Relaxed structures: Cd3S2Se

Films of Cd3S2Se with (11-20) faces were cut to different thicknesses. Each has the bulk's composition, and bare surfaces. Indices refer to the conventional cell of the ordered crystal (P-3m1). On the cubic axes of the simpler crystal in which S and Se aren't told apart, (11-20) is of the type {110}. The in-plane lattice was held at the bulk's, and all atoms relaxed.

The (11-20) surface of Cd3S2Se (P-3m1), 3.9 Å film, relaxed in r2SCAN:
12
Lattice="9.5809 0 0 0 6.7747 0 0 0 14.9341" pbc="T T F"
Se 0 3.387 6.209
S 3.19 1.129 6.421
S 6.391 5.645 6.421
Cd 7.968 1.06 6.977
Cd 4.79 3.387 6.989
Cd 1.613 5.715 6.977
Cd 4.79 0 7.946
Cd 1.613 2.328 7.957
Cd 7.968 4.447 7.957
S 6.391 2.258 8.513
S 3.19 4.517 8.513
Se 0 0 8.725

The (11-20) surface of Cd3S2Se (P-3m1), 3.9 Å film, relaxed in PBEsol:
12
Lattice="9.4966 0 0 0 6.7 0 0 0 14.9341" pbc="T T F"
Se 0 3.35 6.214
S 3.159 1.123 6.425
S 6.338 5.577 6.425
Cd 7.9 1.047 6.971
Cd 4.748 3.35 6.994
Cd 1.597 5.653 6.971
Cd 4.748 0 7.94
Cd 1.597 2.303 7.963
Cd 7.9 4.397 7.963
S 6.338 2.227 8.509
S 3.159 4.473 8.509
Se 0 0 8.72

The (11-20) surface of Cd3S2Se (P-3m1), 5.8 Å film, relaxed in r2SCAN:
18
Lattice="9.5809 0 0 0 6.7747 0 0 0 16.8682" pbc="T T F"
Se 0 3.387 6.41
S 3.245 1.17 6.542
S 6.336 5.605 6.542
Cd 7.876 1.053 6.588
Cd 1.705 5.722 6.588
Cd 4.79 3.387 6.667
Se 0 0 8.434
Cd 4.79 0 8.434
S 6.391 2.239 8.434
Cd 1.631 2.298 8.434
S 3.19 4.535 8.434
Cd 7.95 4.476 8.434
Cd 4.79 3.387 10.201
Cd 7.876 1.053 10.28
S 3.245 1.17 10.327
S 6.336 5.605 10.327
Cd 1.705 5.722 10.28
Se 0 3.387 10.459

The (11-20) surface of Cd3S2Se (P-3m1), 5.8 Å film, relaxed in PBEsol:
18
Lattice="9.4966 0 0 0 6.7 0 0 0 16.8682" pbc="T T F"
Se 0 3.35 6.436
Cd 7.809 1.046 6.592
S 3.212 1.16 6.564
S 6.285 5.54 6.564
Cd 1.688 5.654 6.592
Cd 4.748 3.35 6.679
Se 0 0 8.434
Cd 4.748 0 8.434
S 6.335 2.211 8.434
Cd 1.624 2.27 8.434
Cd 7.873 4.43 8.434
S 3.161 4.489 8.434
Cd 4.748 3.35 10.189
Cd 7.809 1.046 10.276
S 3.212 1.16 10.304
S 6.285 5.54 10.304
Cd 1.688 5.654 10.276
Se 0 3.35 10.432

The (11-20) surface of Cd3S2Se (P-3m1), 7.7 Å film, relaxed in r2SCAN:
24
Lattice="9.5809 0 0 0 6.7747 0 0 0 18.8024" pbc="T T F"
Se 0 3.387 6.198
S 3.245 1.113 6.456
S 6.336 5.662 6.456
Cd 7.896 1.079 6.757
Cd 4.79 3.387 6.807
Cd 1.685 5.696 6.757
Cd 1.612 2.301 8.038
Cd 7.969 4.474 8.038
Cd 4.79 0 8.2
S 6.378 2.279 8.445
S 3.203 4.496 8.445
Se 0 0 8.499
Se 0 3.387 10.303
S 3.203 1.109 10.358
S 6.378 5.666 10.358
Cd 4.79 3.387 10.603
Cd 7.969 1.086 10.764
Cd 1.612 5.688 10.764
Cd 4.79 0 11.995
Cd 1.685 2.309 12.046
Cd 7.896 4.466 12.046
S 6.336 2.275 12.346
S 3.245 4.5 12.346
Se 0 0 12.604

The (11-20) surface of Cd3S2Se (P-3m1), 7.7 Å film, relaxed in PBEsol:
24
Lattice="9.4966 0 0 0 6.7 0 0 0 18.8024" pbc="T T F"
Se 0 3.35 6.241
S 3.22 1.103 6.489
S 6.277 5.596 6.489
Cd 7.829 1.069 6.782
Cd 4.748 3.35 6.837
Cd 1.668 5.631 6.782
Cd 1.605 2.274 8.07
Cd 7.892 4.426 8.07
Cd 4.748 0 8.223
Se 0 0 8.528
S 6.323 2.248 8.475
S 3.173 4.452 8.475
S 3.173 1.102 10.327
Se 0 3.35 10.274
S 6.323 5.598 10.327
Cd 4.748 3.35 10.579
Cd 7.892 1.076 10.733
Cd 1.605 5.624 10.733
Cd 4.748 0 11.965
Cd 1.668 2.281 12.021
Cd 7.829 4.419 12.021
S 6.277 2.246 12.313
S 3.22 4.453 12.313
Se 0 0 12.561
